GaAlB2As3P (Pm)

GaAlB2As3P was modelled from GaAlB2P4 (Pm; itself made from BP by substitution) by replacing 75% of the P by As in an ordered pattern.

Method
HSE06: hybrid DFT (our DFT code), gave the structure
r2SCAN: meta-GGA DFT (our DFT code), relaxed for itself
PET-OMat-S: machine-learned potential, relaxed for itself

Computing times, on virtual CPUs of a shared AMD EPYC server
Method | k-points | One run
HSE06 (our DFT code) | 4×7×4 | 84 s on 2 CPUs
r2SCAN (our DFT code) | 4×7×4 | 53 s on 1 CPU
SCAN (GPAW) | 4×7×4 | not given
HLE17 (VASP) | 4×7×4 | not given
PET-OMat-S | n/a | under 1 s on 1 CPU
One run is the wall time to compute the 8-atom cell from scratch, at fixed geometry with those k-points, plus any analysis of its bands, orbitals and charges, which differs between methods.

The formation energy's elemental references include orthorhombic P. The hardness isn't simulated, but is estimated as 0.151 times the shear modulus, by Teter's empirical rule. In tests on known covalent crystals, that was typically within 20% of the measured hardness, and at times 50% off. It leaves out the hardening of real samples by alloying, dopants and other defects.

Structure
Monoclinic, Pm (No. 6), with a = 6.316 Å, b = 3.650 Å, c = 6.445 Å, β = 109.1°
B 1a (0.505, 0, 0.512), 1b (0.001, 1/2, 0.507)
Al 1b (0.508, 1/2, 0.996)
As 1a (0.133, 0, 0.402), 1b (0.635, 1/2, 0.401), 1b (0.116, 1/2, 0.844)
P 1a (0.611, 0, 0.837)
Ga 1a (0.992, 0, 0.001)

Stability
At 0 K, HSE06 finds no imaginary vibration at the zone centre. Its HSE06 energy of mixing from GaAlB2P4 and GaAlB2As4 in the Pm structure is −31 meV/atom.

Properties
Property | HSE06 | r2SCAN | PET-OMat-S
Band gap (eV) | 1.13 | 0.82 | n/a
Formation energy (eV/atom) | −0.151 | −0.158 | −0.064
Volume per atom (Å³) | 17.55 | 17.62 | 18.03
Bulk modulus (GPa) | n/a | n/a | 89
Vickers hardness estimate (GPa) | n/a | n/a | 9.0

In HSE06 the gap is indirect. PBEsol in our DFT code disagrees on the band gap, giving 0.38 eV.